Relaxed structures: Y2Pt2Bi

Films of Y2Pt2Bi with (100) faces were cut to different thicknesses. Each has the bulk's composition, and bare surfaces. Indices refer to the conventional cell of the ordered crystal (P4/mbm). The in-plane lattice was held at the bulk's, and all atoms relaxed.

The (100) surface of Y2Pt2Bi (P4/mbm), 3.9 Å film, relaxed in r2SCAN:
5
Lattice="7.9554 0 0 0 3.5965 0 0 0 15.6487" pbc="T T F"
Pt 3.325 1.798 6.374
Y 5.414 0 7.2
Bi 0 1.798 7.824
Y 2.541 0 8.449
Pt 4.63 1.798 9.275

The (100) surface of Y2Pt2Bi (P4/mbm), 3.9 Å film, relaxed in PBEsol:
5
Lattice="7.8814 0 0 0 3.5606 0 0 0 15.6487" pbc="T T F"
Pt 3.059 1.78 6.546
Y 5.314 0 7.028
Bi 0 1.78 7.824
Y 2.567 0 8.621
Pt 4.822 1.78 9.102

The (100) surface of Y2Pt2Bi (P4/mbm), 7.9 Å film, relaxed in r2SCAN:
10
Lattice="7.9554 0 0 0 3.5965 0 0 0 19.5894" pbc="T T F"
Y 5.274 0 6.845
Pt 3.039 1.798 6.833
Bi 0.114 1.798 7.483
Pt 4.914 1.798 9.008
Y 2.57 0 9.078
Y 6.548 0 10.512
Pt 0.936 1.798 10.582
Bi 4.092 1.798 12.106
Y 1.296 0 12.744
Pt 7.016 1.798 12.756

The (100) surface of Y2Pt2Bi (P4/mbm), 7.9 Å film, relaxed in PBEsol:
10
Lattice="7.8814 0 0 0 3.5606 0 0 0 19.5894" pbc="T T F"
Y 5.199 0 6.817
Pt 2.98 1.78 6.879
Bi 0.089 1.78 7.578
Pt 4.907 1.78 8.97
Y 2.588 0 9.123
Y 6.528 0 10.466
Pt 0.966 1.78 10.619
Bi 4.029 1.78 12.011
Pt 6.921 1.78 12.71
Y 1.258 0 12.772

The (100) surface of Y2Pt2Bi (P4/mbm), 11.8 Å film, relaxed in r2SCAN:
15
Lattice="7.9554 0 0 0 3.5965 0 0 0 23.5301" pbc="T T F"
Y 5.154 0 6.767
Pt 2.903 1.798 6.854
Bi 7.924 1.798 7.353
Pt 4.911 1.798 8.903
Y 2.473 0 9.085
Y 6.704 0 10.322
Pt 1.034 1.798 10.831
Bi 3.978 1.798 11.765
Pt 6.922 1.798 12.699
Y 1.252 0 13.208
Y 5.482 0 14.445
Pt 3.045 1.798 14.627
Bi 0.031 1.798 16.177
Pt 5.052 1.798 16.676
Y 2.802 0 16.763

The (100) surface of Y2Pt2Bi (P4/mbm), 11.8 Å film, relaxed in PBEsol:
15
Lattice="7.8814 0 0 0 3.5606 0 0 0 23.5301" pbc="T T F"
Y 5.111 0 6.786
Pt 2.877 1.78 6.904
Bi 7.856 1.78 7.475
Pt 4.88 1.78 8.909
Y 2.481 0 9.124
Y 6.629 0 10.356
Pt 1.013 1.78 10.818
Bi 3.941 1.78 11.765
Pt 6.868 1.78 12.712
Y 1.253 0 13.174
Y 5.401 0 14.406
Pt 3.001 1.78 14.621
Bi 0.025 1.78 16.055
Pt 5.005 1.78 16.626
Y 2.771 0 16.744

The (100) surface of Y2Pt2Bi (P4/mbm), 15.8 Å film, relaxed in r2SCAN:
20
Lattice="7.9554 0 0 0 3.5965 0 0 0 27.4708" pbc="T T F"
Y 5.214 0 6.756
Pt 2.959 1.798 6.829
Bi 0.033 1.798 7.389
Pt 4.941 1.798 8.891
Y 2.53 0 9.063
Y 6.709 0 10.342
Pt 1.032 1.798 10.769
Bi 4.034 1.798 11.747
Pt 6.977 1.798 12.733
Y 1.371 0 13.09
Y 5.349 0 14.381
Pt 2.999 1.798 14.738
Bi 0.056 1.798 15.724
Pt 5.009 1.798 16.702
Y 2.731 0 17.129
Y 6.508 0 18.408
Pt 0.963 1.798 18.58
Bi 4.011 1.798 20.082
Pt 6.936 1.798 20.641
Y 1.236 0 20.715

The (100) surface of Y2Pt2Bi (P4/mbm), 15.8 Å film, relaxed in PBEsol:
20
Lattice="7.8814 0 0 0 3.5606 0 0 0 27.4708" pbc="T T F"
Y 5.158 0 6.789
Pt 2.921 1.78 6.901
Bi 0.027 1.78 7.524
Pt 4.913 1.78 8.913
Y 2.533 0 9.124
Y 6.637 0 10.386
Pt 1.016 1.78 10.784
Bi 3.989 1.78 11.767
Pt 6.915 1.78 12.746
Y 1.357 0 13.092
Y 5.298 0 14.378
Pt 2.974 1.78 14.725
Bi 0.048 1.78 15.704
Pt 4.957 1.78 16.687
Y 2.696 0 17.085
Y 6.474 0 18.346
Pt 0.972 1.78 18.558
Bi 3.968 1.78 19.947
Pt 6.862 1.78 20.57
Y 1.218 0 20.682
